Relaxed structures: RuCo

Superlattices of RuCo and WCo were built with (100) interfaces. Each has n planes of Ru and then n of W, and n was varied. Indices refer to the conventional cell of the ordered crystal (Pmma). On the hexagonal axes of the simpler crystal in which Ru and Co aren't told apart, (100) is of the type {0001}. Each stands free: its atoms and lattice relaxed, so the two kinds of layer share one in-plane lattice. The two pure crystals are given unstrained, in the same structure.

RuCo (Pmma), spin-polarized, relaxed in PBEsol (GPAW):
{"group": "Pmma", "cell": {"a": 4.067, "b": 2.612, "c": 4.411}, "sites": [["Co", "2f", 0.25, 0.5, 0.3403], ["Ru", "2e", 0.25, 0, 0.8254]]}

RuWCo2 (Pmm2), 1 + 1 superlattice, spin-polarized, relaxed in PBEsol (GPAW):
{"group": "Pmm2", "cell": {"a": 2.628, "b": 4.139, "c": 4.482}, "sites": [["Co", "1c", 0.5, 0, 0.334], ["Co", "1d", 0.5, 0.5, 0.6541], ["Ru", "1b", 0, 0.5, 0.1818], ["W", "1a", 0, 0, 0.8301]]}

RuWCo2 (Pmm2), 3 + 3 superlattice, spin-polarized, relaxed in PBEsol (GPAW):
{"group": "Pmm2", "cell": {"a": 2.616, "b": 12.456, "c": 4.495}, "sites": [["Co", "1c", 0.5, 0, 0.6761], ["Co", "1d", 0.5, 0.5, 0.3368], ["Co", "2h", 0.5, 0.1732, 0.3338], ["Co", "2h", 0.5, 0.338, 0.6542], ["Ru", "1b", 0, 0.5, 0.8227], ["Ru", "2g", 0, 0.3365, 0.1735], ["W", "1a", 0, 0, 0.1929], ["W", "2g", 0, 0.1706, 0.8242]]}

WCo (Pmma), relaxed in PBEsol (GPAW):
{"group": "Pmma", "cell": {"a": 4.248, "b": 2.638, "c": 4.541}, "sites": [["Co", "2f", 0.25, 0.5, 0.3272], ["W", "2e", 0.25, 0, 0.8137]]}
